Relaxed structures: Hg2Zn2SeTe3

In Hg2Zn2SeTe3, one Se atom in 4 (site 1 of 2) was replaced by P, Cl or I. All runs used one cell of 32 atoms, in which the atoms and the lattice relaxed.

Hg2Zn2SeTe3 (Pm), relaxed in r2SCAN:
{"group": "Pm", "cell": {"a": 7.639, "b": 4.403, "c": 14.658, "beta": 99.98}, "sites": [["Hg", "1a", 0.0066, 0, 0.0063], ["Hg", "1a", 0.2514, 0, 0.7698], ["Hg", "1a", 0.4867, 0, 0.4893], ["Hg", "1b", 0.761, 0.5, 0.7424], ["Se", "1a", 0.3311, 0, 0.9526], ["Se", "1b", 0.2948, 0.5, 0.4271], ["Te", "1a", 0.0676, 0, 0.2004], ["Te", "1a", 0.5521, 0, 0.6819], ["Te", "1a", 0.8237, 0, 0.4317], ["Te", "1b", 0.0751, 0.5, 0.6743], ["Te", "1b", 0.5571, 0.5, 0.1897], ["Te", "1b", 0.7948, 0.5, 0.938], ["Zn", "1a", 0.7461, 0, 0.2481], ["Zn", "1b", 0.012, 0.5, 0.4875], ["Zn", "1b", 0.2502, 0.5, 0.2573], ["Zn", "1b", 0.4896, 0.5, 0.0036]]}

Hg2Zn2SeTe3 (Pm), relaxed in PBEsol:
{"group": "Pm", "cell": {"a": 7.583, "b": 4.364, "c": 14.541, "beta": 99.95}, "sites": [["Hg", "1a", 0.0083, 0, 0.0063], ["Hg", "1a", 0.2531, 0, 0.7689], ["Hg", "1a", 0.4859, 0, 0.4881], ["Hg", "1b", 0.7608, 0.5, 0.7439], ["Se", "1a", 0.3303, 0, 0.952], ["Se", "1b", 0.2953, 0.5, 0.4275], ["Te", "1a", 0.0674, 0, 0.2005], ["Te", "1a", 0.5526, 0, 0.6814], ["Te", "1a", 0.8234, 0, 0.4318], ["Te", "1b", 0.0745, 0.5, 0.6746], ["Te", "1b", 0.5568, 0.5, 0.1897], ["Te", "1b", 0.7951, 0.5, 0.9387], ["Zn", "1a", 0.7458, 0, 0.2479], ["Zn", "1b", 0.0115, 0.5, 0.4879], ["Zn", "1b", 0.2504, 0.5, 0.2572], ["Zn", "1b", 0.4887, 0.5, 0.0034]]}

Hg2Zn2SeTe3 (Pm), relaxed in r2SCAN+D3(BJ):
{"group": "Pm", "cell": {"a": 7.591, "b": 4.374, "c": 14.575, "beta": 99.97}, "sites": [["Hg", "1a", 0.0053, 0, 0.0064], ["Hg", "1a", 0.2506, 0, 0.7713], ["Hg", "1a", 0.4865, 0, 0.4891], ["Hg", "1b", 0.7613, 0.5, 0.7413], ["Se", "1a", 0.3311, 0, 0.9537], ["Se", "1b", 0.295, 0.5, 0.4267], ["Te", "1a", 0.0679, 0, 0.2005], ["Te", "1a", 0.5507, 0, 0.6818], ["Te", "1a", 0.8239, 0, 0.432], ["Te", "1b", 0.0765, 0.5, 0.674], ["Te", "1b", 0.5578, 0.5, 0.1897], ["Te", "1b", 0.7939, 0.5, 0.9372], ["Zn", "1a", 0.7465, 0, 0.2482], ["Zn", "1b", 0.0123, 0.5, 0.4874], ["Zn", "1b", 0.251, 0.5, 0.2569], ["Zn", "1b", 0.4898, 0.5, 0.0037]]}

P substituting for Se (site 1 of 2) in Hg2Zn2SeTe3 (Pm), 1 in 4, relaxed in r2SCAN:
32
Lattice="0 8.6556 0 7.6334 -4.3278 0.0042 -5.0969 0 -14.4845" pbc="T T T"
P -0.217 0 -13.795
Se -0.118 4.328 -13.754
Te -3.7 2.247 -13.649
Te -3.7 6.408 -13.649
Hg 0.016 0 -11.378
Hg 0.043 4.328 -11.119
Hg 3.703 -2.2 -10.875
Hg 3.703 2.2 -10.875
Te -2.447 0 -9.854
Te -2.502 4.328 -9.863
Te 1.153 -2.109 -9.764
Te 1.153 2.109 -9.764
Zn 1.158 2.157 -7.066
Hg -2.475 4.328 -7.075
Hg 5.131 4.328 -7.059
Zn 1.158 6.498 -7.066
Te 2.461 0 -6.215
Se -1.145 2.16 -6.176
Te 2.443 4.328 -6.226
Se -1.145 6.496 -6.176
Zn -1.222 2.179 -3.715
Zn -1.222 6.476 -3.715
Zn 2.594 0 -3.554
Zn 2.609 4.328 -3.565
Te 0.026 0 -2.862
Te 0.055 4.328 -2.859
Te 3.909 -2.166 -2.721
Te 3.909 2.166 -2.721
Zn 3.963 -2.072 -0.008
Hg 7.217 0 -0.045
Zn 3.963 2.072 -0.008
Hg 7.578 4.328 -0.03

P substituting for Se (site 1 of 2) in Hg2Zn2SeTe3 (Pm), 1 in 4, relaxed in PBEsol:
32
Lattice="0 8.5872 0 7.5697 -4.2936 0.0059 -5.0577 0 -14.3561" pbc="T T T"
P -0.208 0 -13.672
Se -0.116 4.294 -13.628
Te -3.67 2.229 -13.53
Te -3.67 6.358 -13.53
Hg 0.002 0 -11.264
Hg 0.044 4.294 -11.012
Hg 3.678 -2.178 -10.776
Hg 3.678 2.178 -10.776
Te -2.427 0 -9.768
Te -2.477 4.294 -9.776
Te 1.142 -2.086 -9.685
Te 1.142 2.086 -9.685
Zn 1.144 2.14 -7.013
Hg -2.46 4.294 -7.01
Hg 5.091 4.294 -6.992
Zn 1.144 6.448 -7.013
Te 2.435 0 -6.16
Te 2.419 4.294 -6.176
Se -1.146 2.144 -6.125
Se -1.146 6.444 -6.125
Zn -1.221 2.162 -3.678
Zn -1.221 6.425 -3.678
Zn 2.569 0 -3.519
Zn 2.581 4.294 -3.538
Te 0.021 0 -2.836
Te 0.05 4.294 -2.83
Te 3.87 -2.151 -2.693
Te 3.87 2.151 -2.693
Zn 3.934 -2.059 -0.004
Hg 7.182 0 -0.036
Zn 3.934 2.059 -0.004
Hg 7.513 4.294 -0.029

P substituting for Se (site 1 of 2) in Hg2Zn2SeTe3 (Pm), 1 in 4, relaxed in r2SCAN+D3(BJ):
32
Lattice="0 8.6046 0 7.5785 -4.3023 0.0006 -5.0534 0 -14.4021" pbc="T T T"
P -0.217 0 -13.725
Se -0.108 4.302 -13.688
Te -3.663 2.239 -13.571
Te -3.663 6.365 -13.571
Hg 0.023 0 -11.32
Hg 0.059 4.302 -11.071
Hg 3.684 -2.187 -10.816
Hg 3.684 2.187 -10.816
Te -2.418 0 -9.791
Te -2.469 4.302 -9.806
Te 1.147 -2.094 -9.709
Te 1.147 2.094 -9.709
Zn 1.149 2.143 -7.031
Hg -2.459 4.302 -7.033
Hg 5.093 4.302 -7.014
Zn 1.149 6.461 -7.031
Te 2.442 0 -6.181
Te 2.421 4.302 -6.193
Se -1.138 2.147 -6.138
Se -1.138 6.457 -6.138
Zn -1.215 2.168 -3.69
Zn -1.215 6.437 -3.69
Zn 2.575 0 -3.534
Zn 2.591 4.302 -3.548
Te 0.024 0 -2.845
Te 0.056 4.302 -2.84
Te 3.88 -2.153 -2.708
Te 3.88 2.153 -2.708
Zn 3.935 -2.066 -0.014
Hg 7.167 0 -0.046
Zn 3.935 2.066 -0.014
Hg 7.535 4.302 -0.033

Cl substituting for Se (site 1 of 2) in Hg2Zn2SeTe3 (Pm), 1 in 4, relaxed in r2SCAN:
32
Lattice="0 8.8502 0 7.6064 -4.4251 0.1341 -5.3241 0 -14.6971" pbc="T T T"
Cl -0.619 0 -14.288
Se -0.45 4.425 -14.207
Te -3.98 2.184 -13.618
Te -3.98 6.666 -13.618
Hg -1.141 4.425 -11.765
Hg 3.512 -2.593 -10.405
Hg 3.512 2.593 -10.405
Te -2.086 0 -10.213
Hg 1.045 0 -9.955
Te -3.015 4.425 -9.847
Te 0.86 2.794 -9.743
Te 0.86 6.057 -9.743
Hg -2.448 0 -7.44
Zn 1.101 2.328 -7.109
Zn 1.101 6.522 -7.109
Hg -2.46 4.425 -6.995
Te 2.31 0 -6.383
Te 2.492 4.425 -6.253
Se -1.213 2.183 -6.249
Se -1.213 6.667 -6.249
Zn -1.353 2.184 -3.806
Zn -1.353 6.667 -3.806
Zn 2.422 0 -3.739
Zn 2.495 4.425 -3.639
Te -0.111 4.425 -2.983
Te -0.113 0 -2.923
Te 3.709 -2.186 -2.807
Te 3.709 2.186 -2.807
Hg 0.418 4.425 -0.281
Zn 3.669 -2.182 -0.163
Zn 3.669 2.182 -0.163
Hg 0.065 0 -0.13

Cl substituting for Se (site 1 of 2) in Hg2Zn2SeTe3 (Pm), 1 in 4, relaxed in PBEsol:
32
Lattice="0 8.7858 0 7.5039 -4.3929 0.1181 -5.2239 0 -14.5513" pbc="T T T"
Cl -0.563 0 -14.12
Se -0.463 4.393 -14.019
Te -3.946 2.14 -13.519
Te -3.946 6.646 -13.519
Hg -0.898 4.393 -11.493
Hg 3.533 -2.599 -10.472
Hg 3.533 2.599 -10.472
Te -1.964 0 -10.103
Te -3.039 4.393 -9.837
Hg 1.102 0 -9.715
Te 0.915 2.78 -9.638
Te 0.915 6.006 -9.638
Hg -2.395 0 -7.368
Hg -2.427 4.393 -7.082
Zn 1.102 2.309 -7.004
Zn 1.102 6.477 -7.004
Te 2.293 0 -6.308
Se -1.218 2.191 -6.217
Te 2.485 4.393 -6.182
Se -1.218 6.595 -6.217
Zn -1.344 2.176 -3.786
Zn -1.344 6.61 -3.786
Zn 2.401 0 -3.685
Zn 2.468 4.393 -3.581
Te -0.117 4.393 -2.962
Te -0.124 0 -2.925
Te 3.661 -2.169 -2.762
Te 3.661 2.169 -2.762
Hg 0.337 4.393 -0.259
Zn 3.626 -2.159 -0.133
Zn 3.626 2.159 -0.133
Hg 7.437 4.393 -0.033

Cl substituting for Se (site 1 of 2) in Hg2Zn2SeTe3 (Pm), 1 in 4, relaxed in r2SCAN+D3(BJ):
32
Lattice="0 8.7935 0 7.5471 -4.3968 0.1317 -5.2805 0 -14.548" pbc="T T T"
Cl -0.583 0 -14.093
Se -0.43 4.397 -14.068
Te -3.947 2.181 -13.454
Te -3.947 6.612 -13.454
Hg -1.129 4.397 -11.637
Hg 3.489 -2.606 -10.293
Hg 3.489 2.606 -10.293
Te -2.02 0 -10.143
Hg 1.088 0 -9.963
Te 0.835 2.775 -9.671
Te -3.01 4.397 -9.736
Te 0.835 6.018 -9.671
Hg -2.42 0 -7.387
Zn 1.09 2.309 -7.051
Zn 1.09 6.485 -7.051
Hg -2.429 4.397 -6.922
Te 2.288 0 -6.336
Se -1.207 2.162 -6.187
Te 2.476 4.397 -6.204
Se -1.207 6.632 -6.187
Zn -1.353 2.166 -3.757
Zn -1.353 6.628 -3.757
Zn 2.394 0 -3.708
Zn 2.471 4.397 -3.598
Te -0.122 4.397 -2.955
Te -0.117 0 -2.882
Te 3.67 -2.166 -2.771
Te 3.67 2.166 -2.771
Hg 0.364 4.397 -0.259
Zn 3.652 -2.17 -0.139
Hg 0.077 0 -0.103
Zn 3.652 2.17 -0.139

I substituting for Se (site 1 of 2) in Hg2Zn2SeTe3 (Pm), 1 in 4, relaxed in r2SCAN:
32
Lattice="0 8.9119 0 7.7041 -4.4559 0.0614 -5.2519 0 -14.6984" pbc="T T T"
Se -0.277 4.456 -14.078
I -0.244 0 -13.921
Te -3.872 2.186 -13.785
Te -3.872 6.725 -13.785
Hg -0.262 4.456 -11.435
Hg 3.748 -2.126 -10.871
Hg 3.748 2.126 -10.871
Hg 0.125 0 -10.265
Te -2.632 0 -10.054
Te -2.566 4.456 -9.869
Te 1.177 -2.457 -9.809
Te 1.177 2.457 -9.809
Hg -2.515 0 -7.248
Zn 1.14 2.27 -7.097
Zn 1.14 6.642 -7.097
Hg 5.19 0 -6.934
Te 2.397 0 -6.343
Se -1.203 2.204 -6.278
Te 2.454 4.456 -6.296
Se -1.203 6.708 -6.278
Zn -1.326 2.19 -3.83
Zn -1.326 6.721 -3.83
Zn 2.516 0 -3.696
Zn 2.529 4.456 -3.677
Te -0.061 0 -2.979
Te -0.091 4.456 -3.037
Te 3.818 -2.229 -2.831
Te 3.818 2.229 -2.831
Hg 0.347 4.456 -0.314
Zn 3.785 2.393 -0.174
Zn 3.785 6.519 -0.174
Hg 7.633 4.456 -0.12

I substituting for Se (site 1 of 2) in Hg2Zn2SeTe3 (Pm), 1 in 4, relaxed in PBEsol:
32
Lattice="0 8.8481 0 7.637 -4.4241 0.0513 -5.1883 0 -14.514" pbc="T T T"
Se -0.235 4.424 -13.858
I -0.22 0 -13.705
Te -3.821 2.166 -13.628
Te -3.821 6.682 -13.628
Hg -0.216 4.424 -11.234
Hg 3.738 -2.139 -10.771
Hg 3.738 2.139 -10.771
Hg 0.116 0 -10.272
Te -2.605 0 -9.908
Te -2.557 4.424 -9.772
Te 1.187 -2.427 -9.708
Te 1.187 2.427 -9.708
Hg -2.494 0 -7.122
Zn 1.137 2.247 -7.022
Zn 1.137 6.601 -7.022
Hg 5.155 0 -6.886
Te 2.389 0 -6.277
Se -1.195 2.191 -6.215
Te 2.431 4.424 -6.224
Se -1.195 6.657 -6.215
Zn -1.308 2.183 -3.777
Zn -1.308 6.665 -3.777
Zn 2.511 0 -3.644
Zn 2.514 4.424 -3.615
Te -0.053 0 -2.954
Te -0.086 4.424 -2.99
Te 3.798 -2.212 -2.792
Te 3.798 2.212 -2.792
Hg 0.265 4.424 -0.265
Zn 3.774 2.381 -0.154
Zn 3.774 6.467 -0.154
Hg 7.558 4.424 -0.13

I substituting for Se (site 1 of 2) in Hg2Zn2SeTe3 (Pm), 1 in 4, relaxed in r2SCAN+D3(BJ):
32
Lattice="0 8.8597 0 7.6544 -4.4299 0.0659 -5.2276 0 -14.5835" pbc="T T T"
Se -0.275 4.43 -13.99
I -0.243 0 -13.78
Te -3.854 2.184 -13.658
Te -3.854 6.675 -13.658
Hg -0.298 4.43 -11.378
Hg 3.713 -2.112 -10.752
Hg 3.713 2.112 -10.752
Hg 0.165 0 -10.221
Te -2.594 0 -10.009
Te -2.551 4.43 -9.766
Te 1.15 -2.469 -9.739
Te 1.15 2.469 -9.739
Hg -2.507 0 -7.227
Zn 1.127 2.262 -7.045
Zn 1.127 6.597 -7.045
Hg 5.161 0 -6.83
Te 2.37 0 -6.311
Se -1.201 2.176 -6.231
Te 2.439 4.43 -6.248
Se -1.201 6.684 -6.231
Zn -1.327 2.173 -3.794
Zn -1.327 6.687 -3.794
Zn 2.491 0 -3.675
Zn 2.509 4.43 -3.639
Te -0.101 4.43 -3.023
Te -0.065 0 -2.949
Te 3.785 -2.21 -2.806
Te 3.785 2.21 -2.806
Hg 0.325 4.43 -0.312
Hg -0.04 0 -0.164
Zn 3.763 2.367 -0.162
Zn 3.763 6.493 -0.162
